Tetragonal CrFePd6 from first principles

This crystal was modelled from CrPt3 (Pm-3m) by making a 1 + 1 superlattice of Cr and Fe (110) planes, then replacing Pt by Pd.

Method
r2SCAN: meta-GGA DFT (VASP), gave the structure
PBEsol: plane-wave DFT (VASP), relaxed for itself
MACE-MPA-0: machine-learned potential, relaxed for itself

Computing times, on virtual CPUs of a shared Intel Xeon server
Method | k-points | One run
r2SCAN (VASP) | 10×7×7 | not given
PBEsol (VASP) | 10×7×7 | not given
MS-PBEl (VASP) | 10×7×7 | not given
MACE-MPA-0 | n/a | under 1 s on 1 CPU
PBEsol+DMFT (w2dynamics) | 10×6×6 | 10 min on 16 CPUs
One run is the wall time to compute the 8-atom cell from scratch, at fixed geometry with those k-points, plus any analysis of its bands, orbitals and charges, which differs between methods. DMFT's k-points and times are for primitive cells, which can have fewer atoms, and one run covers its bands and all the iterations of its loop.

r2SCAN tends to overstate a metal's moments. The density of states is a broadened average over interpolated bands, and can be 20% or more from the value at the Fermi level itself. Bulk CrFePd6 was computed with parallel spins. At its relaxed geometry under PBEsol, one antiparallel start ends about 75 meV per magnetic atom higher, and no other order was tried.

Structure
The crystal is tetragonal (P4/mmm). Its primitive cell in POSCAR format:
CrFePd6
1.0
-3.8837 0 0
0 -3.8772 3.8772
0 3.8772 3.8772
Fe Cr Pd
1 1 6
Direct
0 0 0
0 0.5 0.5
0.5 0.2476 0.2476
0.5 0.7524 0.7524
0.5 0.7524 0.2476
0.5 0.2476 0.7524
0 0.5 0
0 0 0.5

Properties
Property | Method and value
Formation energy (eV/atom) | r2SCAN gives −0.138, PBEsol gives −0.057, MACE-MPA-0 gives −0.097
Spin moment per atom (μB) | r2SCAN gives 1.02, PBEsol gives 0.88
Volume per atom (Å³) | r2SCAN gives 14.60, PBEsol gives 14.07, MACE-MPA-0 gives 14.98
Bulk modulus (GPa) | MACE-MPA-0 gives 163
Density of states within 0.4 eV of E_F (states/eV per atom) | r2SCAN gives 1.03, PBEsol gives 1.17

It has no band gap in r2SCAN, and the states at the Fermi level are mainly Pd d and Cr d. Dynamical mean-field theory (PBEsol+DMFT in w2dynamics; U = 4.5 eV and J = 0.7 eV on Cr d; U = 6.6 eV and J = 0.82 eV on Fe d; U = 5.1 eV and J = 0.7 eV on Pd d) describes the paramagnet at 600 K. Such results depend on U and J. The paramagnet is a metal whose carriers scatter strongly off the large moments of Fe and Cr, so no mass enhancement is given. It has unscreened d moments of up to 4.2 μB.

Stability
At 0 K, MACE-MPA-0 finds no imaginary vibration in a supercell of 64 atoms.